Relaxed structures: InAl2GaS6

One point defect at a time was put into InAl2GaS6: In-on-Al antisite (site 1 of 2); Al vacancy (site 2 of 2). The perfect cell has 30 atoms. Its lattice was held, and the atoms relaxed.

A neutral In-on-Al antisite (site 1 of 2) in InAl2GaS6 (R3), 30-atom cell, relaxed in LDA (GPAW):
30
Lattice="3.0711 5.3194 0 3.0711 -5.3194 0 0 0 -16.5329" pbc="T T T"
In 3.071 -1.773 -16.054
S 4.109 0.291 -15.158
S 1.268 1.615 -15.158
S 3.836 3.413 -15.158
Al 0 0 -14.013
Ga 3.071 1.773 -13.462
S 2.178 -3.637 -12.494
S 5.132 -1.615 -12.494
S 1.903 -0.067 -12.494
Al 3.071 -1.773 -11.356
In 0 0 -10.646
S 4.105 -3.273 -9.713
S 1.256 -1.918 -9.713
S 3.853 -0.128 -9.713
Al 3.071 1.773 -8.557
Ga 3.071 -1.773 -8.028
S 2.234 0.166 -6.996
S 4.882 1.852 -6.996
S 2.098 3.302 -6.996
In 0 0 -5.928
In 3.071 1.773 -4.987
S 3.857 -3.636 -4.053
S 1.065 -1.522 -4.053
S 4.292 -0.161 -4.053
Al 3.071 -1.773 -2.872
Ga 0 0 -2.415
S 2.078 -3.4 -1.385
S 4.977 -1.82 -1.385
S 2.158 -0.099 -1.385
Al 3.071 1.773 -0.28

A neutral Al vacancy (site 2 of 2) in InAl2GaS6 (R3), 30-atom cell, relaxed in LDA (GPAW):
29
Lattice="3.0711 5.3194 0 3.0711 -5.3194 0 0 0 -16.5329" pbc="T T T"
In 3.071 -1.773 -16.005
S 4.131 0.372 -15.198
S 1.328 1.556 -15.198
S 3.755 3.392 -15.198
Ga 3.071 1.773 -13.363
S 2.213 -3.496 -12.506
S 4.992 -1.655 -12.506
S 2.008 -0.169 -12.506
Al 3.071 -1.773 -11.175
In 0 0 -10.876
S 4.073 -3.329 -9.614
S 1.223 -1.863 -9.614
S 3.918 -0.128 -9.614
Al 3.071 1.773 -8.513
Ga 3.071 -1.773 -7.91
S 2.074 0.164 -6.947
S 4.963 1.714 -6.947
S 2.176 3.441 -6.947
Al 0 0 -5.803
In 3.071 1.773 -5.073
S 3.841 -3.675 -4.149
S 1.039 -1.489 -4.149
S 4.333 -0.155 -4.149
Al 3.071 -1.773 -2.962
Ga 0 0 -2.426
S 2.087 -3.385 -1.448
S 4.959 -1.819 -1.448
S 2.167 -0.115 -1.448
Al 3.071 1.773 -0.308
